Relaxed structures: Sc3Al2InN6

The Sc and In atoms of Sc3Al2InN6 were arranged in different patterns on the sites that they share. All patterns used one cell of 24 atoms with 8 of these sites, and the atoms and the lattice relaxed.

Sc3Al2InN6 (P1), Cm order, relaxed in r2SCAN (VASP):
24
Lattice="4.8992 -2.2358 0.0089 2.9501 2.2358 5.8531 -1.9491 -4.4716 5.8442" pbc="T T T"
N 1.027 0.002 1.927
In 3.92 -2.236 2.932
N -0.838 -2.236 2.97
N 1.802 -2.235 3.87
Sc 1.946 0 3.897
N 0.021 -4.469 4.916
Al 0.013 -2.238 4.89
N 4.921 -2.233 4.925
Al 4.912 -0.002 4.899
Sc -1.928 -4.472 5.848
N 3.049 -4.471 5.882
Sc 2.971 -2.236 5.857
N 3.049 0 5.882
Sc 0.995 -4.472 6.825
N 0.851 -2.235 6.755
Sc 5.894 -2.236 6.834
N 5.75 0 6.764
Al 3.947 -4.474 7.793
N 3.977 -2.233 7.78
Al 3.947 -0.002 7.793
N 2.112 -4.472 8.823
In 1.971 -2.236 8.776
N 4.752 -4.471 9.723
Sc 4.896 -2.236 9.75

Sc3Al2InN6 (P1), Cm order, relaxed in PBEsol (VASP):
24
Lattice="4.8794 -2.2249 0.0067 2.9356 2.2249 5.8342 -1.9437 -4.4498 5.8276" pbc="T T T"
N 1.028 0 1.917
In 3.903 -2.225 2.922
N -0.841 -2.225 2.96
N 1.794 -2.225 3.863
Sc 1.938 0 3.885
N 0.02 -4.449 4.907
Al 0.009 -2.225 4.877
N 4.899 -2.224 4.914
Al 4.888 -0.001 4.883
Sc -1.926 -4.45 5.83
Sc 2.953 -2.225 5.837
N 3.022 -4.45 5.858
N 3.022 0 5.858
N 0.851 -2.225 6.732
N 5.731 0 6.739
Sc 0.991 -4.45 6.805
Sc 5.87 -2.225 6.812
Al 3.929 -4.45 7.766
N 3.964 -2.225 7.752
Al 3.929 0 7.766
In 1.959 -2.225 8.749
N 2.094 -4.45 8.794
N 4.73 -4.45 9.697
Sc 4.874 -2.225 9.72

Sc3Al2InN6 (P1), P1 order, relaxed in PBEsol (VASP):
24
Lattice="4.8732 -2.2224 0.0027 2.9262 2.225 5.841 -1.9485 -4.4454 5.8362" pbc="T T T"
Al 1.007 -2.165 1.915
N 0.992 -0.001 1.926
Sc 3.911 -2.236 2.903
N -0.763 -2.226 2.96
In 1.966 -4.442 3.889
N 1.88 -2.174 3.851
Sc 1.963 -0.003 3.875
N 4.875 -2.22 4.792
Al 4.874 0.002 4.824
Al 0.023 -2.231 4.86
Sc 2.976 -2.222 5.832
N 3.094 -4.443 5.895
N 3.111 0.005 5.85
Sc 0.994 -4.44 6.786
N 0.899 -2.268 6.755
In 5.879 -2.227 6.781
N 5.772 0.048 6.759
Al 3.898 -4.505 7.775
N 3.88 -2.214 7.756
Sc 1.988 -2.211 8.735
N 2.063 -4.443 8.768
N 4.772 -4.486 9.673
N 2.892 -2.214 10.715
Sc 0.994 -2.22 11.655

Sc3Al2InN6 (P-1), P-1 order with 43% unlike pairs, relaxed in PBEsol (VASP):
{"group": "P-1", "cell": {"a": 5.359, "b": 6.897, "c": 7.592, "alpha": 69.46, "beta": 89.52, "gamma": 75.21}, "sites": [["Al", "2i", 0.1264, 0.8719, 0.8723], ["Al", "2i", 0.373, 0.6237, 0.6274], ["In", "2i", 0.4568, 0.8735, 0.2108], ["N", "2i", 0.0531, 0.6319, 0.7896], ["N", "2i", 0.1142, 0.8769, 0.3788], ["N", "2i", 0.1827, 0.1159, 0.96], ["N", "2i", 0.3035, 0.3911, 0.533], ["N", "2i", 0.3746, 0.6186, 0.1227], ["N", "2i", 0.4399, 0.8602, 0.7097], ["Sc", "2i", 0.0433, 0.6263, 0.2907], ["Sc", "2i", 0.2077, 0.1245, 0.458], ["Sc", "2i", 0.2939, 0.3738, 0.0411]]}

Sc3Al2InN6 (P-1), P-1 order with 36% unlike pairs, relaxed in r2SCAN (VASP):
{"group": "P-1", "cell": {"a": 5.39, "b": 6.91, "c": 7.618, "alpha": 70.03, "beta": 88.91, "gamma": 75.46}, "sites": [["Al", "2i", 0.1213, 0.3779, 0.8747], ["Al", "2i", 0.3959, 0.1021, 0.646], ["In", "2i", 0.2053, 0.6271, 0.4579], ["N", "2i", 0.0659, 0.1251, 0.794], ["N", "2i", 0.1095, 0.3917, 0.3506], ["N", "2i", 0.1973, 0.6161, 0.9607], ["N", "2i", 0.3119, 0.8904, 0.5381], ["N", "2i", 0.377, 0.1228, 0.1289], ["N", "2i", 0.4407, 0.3542, 0.7162], ["Sc", "2i", 0.039, 0.1293, 0.2918], ["Sc", "2i", 0.2892, 0.875, 0.0416], ["Sc", "2i", 0.4538, 0.3789, 0.2094]]}

Sc3Al2InN6 (P-1), P-1 order with 36% unlike pairs, relaxed in PBEsol (VASP):
{"group": "P-1", "cell": {"a": 5.369, "b": 6.891, "c": 7.577, "alpha": 69.72, "beta": 89.17, "gamma": 75.32}, "sites": [["Al", "2i", 0.1239, 0.3743, 0.879], ["Al", "2i", 0.3905, 0.1072, 0.6411], ["In", "2i", 0.2053, 0.6275, 0.4578], ["N", "2i", 0.0638, 0.1247, 0.7948], ["N", "2i", 0.1171, 0.385, 0.3558], ["N", "2i", 0.1981, 0.6169, 0.9604], ["N", "2i", 0.3101, 0.8903, 0.539], ["N", "2i", 0.3753, 0.1245, 0.1268], ["N", "2i", 0.4389, 0.3554, 0.7168], ["Sc", "2i", 0.0404, 0.1285, 0.2921], ["Sc", "2i", 0.2898, 0.8749, 0.0418], ["Sc", "2i", 0.4556, 0.3779, 0.2099]]}
